Relaxed structures: MgTiSiO5

In MgTiSiO5, one Mg atom in 4 (site 2 of 2) was replaced by Cu or Bi. All runs used one cell of 32 atoms, in which the atoms and the lattice relaxed.

MgTiSiO5 (P1), relaxed in PBEsol (VASP):
32
Lattice="3.5014 5.0755 0.0433 3.1194 -2.7345 -6.3792 -3.6908 2.4519 -6.4017" pbc="T T T"
O 0.413 1.682 -12.152
O 2.087 4.913 -10.815
O 2.858 2.369 -10.724
Mg -0.483 1.728 -10.166
O 1.082 0.494 -9.92
Si 2.182 3.572 -9.821
O 0.648 3.219 -9.356
O 3.177 3.68 -8.533
Ti 1.352 -0.486 -8.277
Ti -0.302 4.645 -8.267
O 3.025 0.458 -8.044
O 1.371 5.589 -8.034
O 0.393 0.973 -7.245
Si -1.143 0.624 -6.782
O 1.614 -1.429 -6.694
Si 4.013 0.568 -6.749
O -0.04 3.702 -6.684
Mg 1.513 2.465 -6.42
O -1.819 1.832 -5.887
O 3.337 1.776 -5.854
O 2.449 4.361 -5.74
Ti 4.099 3.405 -5.052
Ti -1.056 3.46 -5.085
O 1.393 -0.028 -4.355
O 0.622 2.517 -4.446
Mg 1.553 4.407 -3.754
Si 0.717 1.175 -3.452
O 3.119 3.173 -3.508
O -0.817 0.823 -2.987
O 1.712 1.283 -2.164
O 2.43 3.652 -0.833
Mg 0.048 0.068 -0.051

Cu substituting for Mg (site 2 of 2) in MgTiSiO5 (P1), 1 in 4, spin-polarized, relaxed in PBEsol (VASP):
32
Lattice="3.4794 5.0444 0.0183 3.1384 -2.7128 -6.4368 -3.6514 2.4571 -6.4397" pbc="T T T"
O 0.518 1.655 -12.375
O 2.124 4.897 -10.887
O 2.877 2.363 -10.809
Cu -0.455 1.65 -10.196
O 1.065 0.546 -9.983
Si 2.188 3.54 -9.891
O 0.636 3.189 -9.444
O 3.171 3.657 -8.596
Ti 1.349 -0.406 -8.41
Ti -0.297 4.681 -8.421
O 3.013 0.509 -8.117
O 1.366 5.534 -8.055
O 0.421 0.973 -7.265
Si 4.039 0.582 -6.85
Si -1.11 0.62 -6.8
O 1.633 -1.387 -6.732
O -0.015 3.678 -6.726
Mg 1.55 2.446 -6.444
O -1.799 1.812 -5.894
O 3.381 1.759 -5.9
O 2.48 4.334 -5.775
Ti 4.173 3.401 -5.171
Ti -1.018 3.488 -5.24
O 0.641 2.504 -4.481
O 1.462 -0.029 -4.318
Mg 1.567 4.386 -3.821
Si 0.733 1.188 -3.461
O 3.124 3.15 -3.549
O -0.817 0.849 -3.016
O 1.664 1.315 -2.13
O 2.428 3.666 -0.888
Mg 0.086 0.105 -0.131

Bi substituting for Mg (site 2 of 2) in MgTiSiO5 (P1), 1 in 4, spin-polarized, relaxed in PBEsol (VASP):
32
Lattice="3.607 5.2259 0.0407 3.1423 -2.7622 -6.4469 -3.7137 2.4676 -6.4635" pbc="T T T"
Mg -0.555 -0.285 -12.868
O 0.443 1.739 -12.249
O 2.148 4.963 -10.967
O 2.981 2.439 -10.828
O 1.255 0.516 -9.982
Si 2.34 3.657 -9.948
Bi -0.597 1.706 -9.723
O 0.85 3.386 -9.32
O 3.354 3.898 -8.71
Ti 1.471 -0.566 -8.375
Ti -0.272 4.845 -8.352
O 3.106 0.391 -8.084
O 1.426 5.792 -8.042
O 0.334 1.01 -7.378
O 1.636 -1.511 -6.792
Si -1.173 0.634 -6.782
Si 4.046 0.614 -6.772
O -0.036 3.778 -6.8
Mg 1.491 2.518 -6.469
O 3.342 1.864 -5.971
O -1.825 1.862 -5.907
O 2.49 4.477 -5.836
Ti 4.16 3.512 -5.185
Ti -1.033 3.583 -5.197
O 1.26 0.037 -4.589
O 0.685 2.622 -4.523
Mg 1.676 4.52 -3.864
Si 0.732 1.248 -3.602
O 3.257 3.304 -3.537
O -0.77 0.844 -3.052
O 1.856 1.274 -2.395
O 2.45 3.728 -0.812
